Trigonal BeGeAs2 from first principles

The starting structure is that of AlAs (P6_3mc), with Al replaced by equal parts of Be and Ge in one ordered arrangement.

The geometry is from PBEsol (GPAW, 350 eV cutoff) under symmetry constraints. Values from the machine-learned potential PET-MAD-S 1.6 follow a separate relaxation.

Computing times, on virtual CPUs of a shared server
Method | k-points | One run
PBEsol (GPAW) | 12×12×6 | 33 s on 2 CPUs
rSCAN (GPAW) | 12×12×6 | 85 s on 2 CPUs
PET-MAD-S 1.6 | n/a | under 1 s on 1 CPU
One run is the wall time to compute the 4-atom cell from scratch, at fixed geometry with those k-points, plus any analysis of its bands, orbitals and charges, which differs between methods.

The density of states is a broadened average over interpolated bands, and can be 20% or more from the value at the Fermi level itself.

The crystal is trigonal (P3m1). Its primitive cell in POSCAR format:
BeGeAs2
1.0
1.9038 3.2975 0
1.9038 -3.2975 0
0 0 -6.2875
Be Ge As
1 1 2
Direct
0.6667 0.3333 0.525
0.3333 0.6667 0.975
0.3333 0.6667 0.5935
0.6667 0.3333 0.1544

Property | PBEsol | PET-MAD-S 1.6
Formation energy (eV/atom) | −0.098 | −0.169
Volume per atom (Å³) | 19.74 | 20.05
Bulk modulus (GPa) | n/a | 68
Density of states at E_F (states/eV per atom) | 0.07 | n/a
Highest phonon at Γ (cm⁻¹) | 532 | 525

It has no band gap in PBEsol.

At 0 K, PBEsol finds no imaginary vibration at the zone centre.